Relaxed structures: In3Ga2N5

In In3Ga2N5, one N atom in 25 (next to 4 Ga) was replaced by O or P. All runs used one cell of 50 atoms, in which the atoms and the lattice relaxed.

In3Ga2N5 (I-4m2), relaxed in r2SCAN+rVV10:
{"group": "I-4m2", "cell": {"a": 3.369, "c": 24.108}, "sites": [["Ga", "4f", 0, 0.5, 0.5431], ["In", "2d", 0, 0.5, 0.75], ["In", "4f", 0, 0.5, 0.1409], ["N", "2b", 0, 0, 0.5], ["N", "4e", 0, 0, 0.086], ["N", "4e", 0, 0, 0.3046]]}

O substituting for N (next to 4 Ga) in In3Ga2N5 (I-4m2), 1 in 25, relaxed in r2SCAN:
{"group": "I-4", "cell": {"a": 7.571, "c": 24.179}, "sites": [["Ga", "4e", 0, 0, 0.2068], ["Ga", "8g", 0.1003, 0.3009, 0.7066], ["Ga", "8g", 0.1046, 0.2912, 0.2949], ["In", "2a", 0, 0, 0], ["In", "4e", 0, 0, 0.3914], ["In", "8g", 0.0996, 0.2998, 0.8913], ["In", "8g", 0.0997, 0.3008, 0.1085], ["In", "8g", 0.1002, 0.2998, 0.5002], ["N", "4f", 0, 0.5, 0.0544], ["N", "4f", 0, 0.5, 0.6641], ["N", "8g", 0.099, 0.7984, 0.1648], ["N", "8g", 0.0992, 0.7997, 0.7503], ["N", "8g", 0.0994, 0.7983, 0.3352], ["N", "8g", 0.1001, 0.8001, 0.5549], ["N", "8g", 0.1002, 0.8005, 0.9451], ["O", "2c", 0, 0.5, 0.25]]}

O substituting for N (next to 4 Ga) in In3Ga2N5 (I-4m2), 1 in 25, relaxed in PBEsol:
{"group": "I-4", "cell": {"a": 7.563, "c": 24.126}, "sites": [["Ga", "4e", 0, 0, 0.2067], ["Ga", "8g", 0.1003, 0.3009, 0.7064], ["Ga", "8g", 0.1046, 0.2911, 0.2951], ["In", "2a", 0, 0, 0], ["In", "4e", 0, 0, 0.3915], ["In", "8g", 0.0996, 0.2998, 0.8915], ["In", "8g", 0.0997, 0.3008, 0.1083], ["In", "8g", 0.1002, 0.2998, 0.5002], ["N", "4f", 0, 0.5, 0.0542], ["N", "4f", 0, 0.5, 0.6639], ["N", "8g", 0.099, 0.7985, 0.1645], ["N", "8g", 0.0991, 0.7997, 0.7503], ["N", "8g", 0.0996, 0.7984, 0.3355], ["N", "8g", 0.1001, 0.8001, 0.5547], ["N", "8g", 0.1002, 0.8005, 0.9452], ["O", "2c", 0, 0.5, 0.25]]}

O substituting for N (next to 4 Ga) in In3Ga2N5 (I-4m2), 1 in 25, relaxed in r2SCAN+rVV10:
{"group": "I-4", "cell": {"a": 7.551, "c": 24.117}, "sites": [["Ga", "4f", 0, 0.5, 0.0431], ["Ga", "8g", 0.1003, 0.8009, 0.9566], ["Ga", "8g", 0.1045, 0.7914, 0.5448], ["In", "2c", 0, 0.5, 0.25], ["In", "4f", 0, 0.5, 0.6413], ["In", "8g", 0.0997, 0.7997, 0.1413], ["In", "8g", 0.0997, 0.8008, 0.3586], ["In", "8g", 0.1002, 0.7998, 0.7502], ["N", "4e", 0, 0, 0.0858], ["N", "4e", 0, 0, 0.3044], ["N", "8g", 0.0989, 0.2983, 0.4149], ["N", "8g", 0.0992, 0.2997, 0.0003], ["N", "8g", 0.0994, 0.2983, 0.5851], ["N", "8g", 0.1001, 0.3001, 0.8049], ["N", "8g", 0.1002, 0.3005, 0.1951], ["O", "2b", 0, 0, 0.5]]}

P substituting for N (next to 4 Ga) in In3Ga2N5 (I-4m2), 1 in 25, relaxed in r2SCAN:
{"group": "I-4", "cell": {"a": 7.612, "c": 24.385}, "sites": [["Ga", "4f", 0, 0.5, 0.044], ["Ga", "8g", 0.1035, 0.8026, 0.956], ["Ga", "8g", 0.1117, 0.7743, 0.5492], ["In", "2c", 0, 0.5, 0.25], ["In", "4f", 0, 0.5, 0.6453], ["In", "8g", 0.0944, 0.8022, 0.1434], ["In", "8g", 0.0985, 0.8004, 0.3591], ["In", "8g", 0.101, 0.8015, 0.7493], ["N", "4e", 0, 0, 0.087], ["N", "4e", 0, 0, 0.305], ["N", "8g", 0.0905, 0.2977, 0], ["N", "8g", 0.1004, 0.2964, 0.803], ["N", "8g", 0.1021, 0.3076, 0.5893], ["N", "8g", 0.1038, 0.3013, 0.1964], ["N", "8g", 0.1048, 0.3069, 0.4111], ["P", "2b", 0, 0, 0.5]]}

P substituting for N (next to 4 Ga) in In3Ga2N5 (I-4m2), 1 in 25, relaxed in PBEsol:
{"group": "I-4", "cell": {"a": 7.602, "c": 24.328}, "sites": [["Ga", "4e", 0, 0, 0.2059], ["Ga", "8g", 0.1037, 0.3026, 0.7058], ["Ga", "8g", 0.1119, 0.274, 0.2994], ["In", "2a", 0, 0, 0], ["In", "4e", 0, 0, 0.3954], ["In", "8g", 0.0944, 0.3022, 0.8935], ["In", "8g", 0.0984, 0.3005, 0.1089], ["In", "8g", 0.101, 0.3015, 0.4994], ["N", "4f", 0, 0.5, 0.0548], ["N", "4f", 0, 0.5, 0.6628], ["N", "8g", 0.0903, 0.7977, 0.75], ["N", "8g", 0.1005, 0.7964, 0.5529], ["N", "8g", 0.1021, 0.8075, 0.3394], ["N", "8g", 0.104, 0.8014, 0.9465], ["N", "8g", 0.1047, 0.8067, 0.1609], ["P", "2c", 0, 0.5, 0.25]]}

P substituting for N (next to 4 Ga) in In3Ga2N5 (I-4m2), 1 in 25, relaxed in r2SCAN+rVV10:
{"group": "I-4", "cell": {"a": 7.591, "c": 24.33}, "sites": [["Ga", "4e", 0, 0, 0.206], ["Ga", "8g", 0.1036, 0.3026, 0.706], ["Ga", "8g", 0.1118, 0.2741, 0.2992], ["In", "2a", 0, 0, 0], ["In", "4e", 0, 0, 0.3953], ["In", "8g", 0.0942, 0.3023, 0.8933], ["In", "8g", 0.0984, 0.3004, 0.1092], ["In", "8g", 0.101, 0.3016, 0.4993], ["N", "4f", 0, 0.5, 0.055], ["N", "4f", 0, 0.5, 0.6631], ["N", "8g", 0.0904, 0.7977, 0.75], ["N", "8g", 0.1004, 0.7962, 0.553], ["N", "8g", 0.1021, 0.8078, 0.3392], ["N", "8g", 0.104, 0.8014, 0.9464], ["N", "8g", 0.1049, 0.8069, 0.1611], ["P", "2c", 0, 0.5, 0.25]]}

P substituting for N (next to 4 Ga) in In3Ga2N5 (I-4m2), 1 in 25, relaxed in HSE06:
{"group": "I-4", "cell": {"a": 7.605, "c": 24.306}, "sites": [["Ga", "4f", 0, 0.5, 0.0442], ["Ga", "8g", 0.1036, 0.8026, 0.9557], ["Ga", "8g", 0.1119, 0.774, 0.5495], ["In", "2c", 0, 0.5, 0.25], ["In", "4f", 0, 0.5, 0.6455], ["In", "8g", 0.0945, 0.8022, 0.1437], ["In", "8g", 0.0985, 0.8004, 0.3588], ["In", "8g", 0.101, 0.8015, 0.7494], ["N", "4e", 0, 0, 0.0876], ["N", "4e", 0, 0, 0.3048], ["N", "8g", 0.0904, 0.2976, 0], ["N", "8g", 0.1004, 0.2965, 0.8029], ["N", "8g", 0.102, 0.3075, 0.5898], ["N", "8g", 0.1037, 0.3012, 0.1966], ["N", "8g", 0.1047, 0.3067, 0.4105], ["P", "2b", 0, 0, 0.5]]}
